Relaxed structures: IrCoGeSi

Films of IrCoGeSi with (001) faces were cut to different thicknesses. Each has the bulk's composition, and bare surfaces. Indices refer to the conventional cell of the ordered crystal (P21). The in-plane lattice was held at the bulk's, and all atoms relaxed.

The (001) surface of IrCoGeSi (P21), 4.7 Å film, relaxed in PBEsol (VASP):
8
Lattice="4.6186 0 0 0 4.6531 0 0 0 16.7902" pbc="T T F"
Ge 2.745 4.229 6.845
Ir 1.851 1.919 6.992
Si 4.198 1.936 7.603
Co 0.443 4.329 7.734
Co 2.752 0.472 9.056
Si 1.889 2.865 9.187
Ir 4.161 2.882 9.798
Ge 0.436 0.573 9.945

The (001) surface of IrCoGeSi (P21), 9.4 Å film, relaxed in PBEsol (VASP):
16
Lattice="4.6186 0 0 0 4.6531 0 0 0 21.4863" pbc="T T F"
Si 4.245 0.999 6.34
Ir 1.945 1.451 6.757
Ge 2.824 3.668 7.32
Co 0.485 4.157 7.998
Ge 0.666 1.713 8.783
Co 2.895 0.631 9.057
Ir 3.897 3.13 10.216
Si 1.517 4.026 10.295
Si 3.827 0.849 11.191
Ir 1.588 1.746 11.271
Co 0.586 4.245 12.429
Ge 2.975 3.162 12.703
Co 2.794 0.718 13.488
Ge 0.515 1.207 14.167
Ir 4.255 3.425 14.73
Si 1.936 3.876 15.146

The (001) surface of IrCoGeSi (P21), 14.1 Å film, relaxed in PBEsol (VASP):
24
Lattice="4.6186 0 0 0 4.6531 0 0 0 26.1825" pbc="T T F"
Si 4.257 0.999 6.305
Ir 1.959 1.453 6.738
Ge 2.83 3.669 7.314
Co 0.491 4.168 7.969
Ge 0.66 1.729 8.76
Co 2.901 0.626 9.039
Ir 3.933 3.165 10.246
Si 1.534 4.042 10.294
Si 3.882 0.825 11.177
Ir 1.63 1.743 11.254
Co 0.654 4.123 12.603
Ge 2.98 3.325 12.66
Ge 0.671 1.624 13.523
Co 2.963 0.826 13.579
Ir 3.94 3.207 14.928
Si 1.573 4.124 15.005
Si 3.844 0.908 15.888
Ir 1.623 1.785 15.937
Co 0.592 4.323 17.144
Ge 2.969 3.22 17.422
Co 2.8 0.781 18.213
Ge 0.521 1.28 18.868
Ir 4.268 3.496 19.445
Si 1.948 3.95 19.878
